Relaxed structures: SnSi4Ge5

A uniaxial stress strained SnSi4Ge5 along [010]. Positive strain is tensile. Indices refer to the conventional cell of the ordered crystal (Cm). On the cubic axes of the simpler crystal in which Si and Sn aren't told apart, [010] is of the type <110>. The atoms and the rest of the lattice relaxed, so that the only stress is the imposed one.

SnSi4Ge5 (Cm), -1.5% uniaxial strain along [010], relaxed in PBEsol (VASP):
{"group": "Cm", "cell": {"a": 13.243, "b": 3.936, "c": 9.798, "beta": 119.19}, "sites": [["Ge", "2a", 0.0031, 0, 0.7464], ["Ge", "2a", 0.0962, 0.5, 0.1296], ["Ge", "2a", 0.2141, 0, 0.5746], ["Ge", "2a", 0.3034, 0.5, 0.9556], ["Ge", "2a", 0.3853, 0, 0.3472], ["Si", "2a", 0.2039, 0, 0.8108], ["Si", "2a", 0.2956, 0.5, 0.1961], ["Si", "2a", 0.4031, 0, 0.6029], ["Si", "2a", 0.4966, 0.5, 0.9881], ["Sn", "2a", 0.0987, 0.5, 0.3987]]}

SnSi4Ge5 (Cm), -0.75% uniaxial strain along [010], relaxed in PBEsol (VASP):
{"group": "Cm", "cell": {"a": 13.233, "b": 3.966, "c": 9.787, "beta": 119.31}, "sites": [["Ge", "2a", 0.1149, 0.5, 0.6531], ["Ge", "2a", 0.1968, 0, 0.0447], ["Ge", "2a", 0.2861, 0.5, 0.4257], ["Ge", "2a", 0.404, 0, 0.8707], ["Ge", "2a", 0.4971, 0.5, 0.2539], ["Si", "2a", 0.0033, 0, 0.0117], ["Si", "2a", 0.0967, 0.5, 0.3969], ["Si", "2a", 0.2042, 0, 0.8037], ["Si", "2a", 0.2959, 0.5, 0.1889], ["Sn", "2a", 0.4011, 0, 0.6008]]}

SnSi4Ge5 (Cm), +0.75% uniaxial strain along [010], relaxed in PBEsol (VASP):
{"group": "Cm", "cell": {"a": 13.214, "b": 4.025, "c": 9.765, "beta": 119.57}, "sites": [["Ge", "2a", 0.0025, 0, 0.7455], ["Ge", "2a", 0.0955, 0.5, 0.1286], ["Ge", "2a", 0.2135, 0, 0.5737], ["Ge", "2a", 0.3029, 0.5, 0.9548], ["Ge", "2a", 0.3846, 0, 0.3461], ["Si", "2a", 0.2046, 0, 0.8118], ["Si", "2a", 0.2961, 0.5, 0.1969], ["Si", "2a", 0.4038, 0, 0.6037], ["Si", "2a", 0.4971, 0.5, 0.9888], ["Sn", "2a", 0.0995, 0.5, 0.4]]}

SnSi4Ge5 (Cm), +1.5% uniaxial strain along [010], relaxed in PBEsol (VASP):
{"group": "Cm", "cell": {"a": 13.204, "b": 4.055, "c": 9.754, "beta": 119.7}, "sites": [["Ge", "2a", 0.0023, 0, 0.7452], ["Ge", "2a", 0.0952, 0.5, 0.1282], ["Ge", "2a", 0.2133, 0, 0.5734], ["Ge", "2a", 0.3027, 0.5, 0.9545], ["Ge", "2a", 0.3844, 0, 0.3458], ["Si", "2a", 0.2048, 0, 0.8122], ["Si", "2a", 0.2962, 0.5, 0.1971], ["Si", "2a", 0.404, 0, 0.604], ["Si", "2a", 0.4972, 0.5, 0.9891], ["Sn", "2a", 0.0998, 0.5, 0.4005]]}

SnSi4Ge5 (Cm), +1.5% uniaxial strain along [010], other dimensions held, relaxed in PBEsol (VASP):
{"group": "Cm", "cell": {"a": 13.225, "b": 4.055, "c": 9.771, "beta": 119.42}, "sites": [["Ge", "2a", 0.0024, 0, 0.7453], ["Ge", "2a", 0.0953, 0.5, 0.1284], ["Ge", "2a", 0.2133, 0, 0.5733], ["Ge", "2a", 0.3027, 0.5, 0.9545], ["Ge", "2a", 0.3845, 0, 0.3458], ["Si", "2a", 0.2047, 0, 0.812], ["Si", "2a", 0.2961, 0.5, 0.1971], ["Si", "2a", 0.404, 0, 0.6039], ["Si", "2a", 0.4973, 0.5, 0.9892], ["Sn", "2a", 0.0998, 0.5, 0.4006]]}
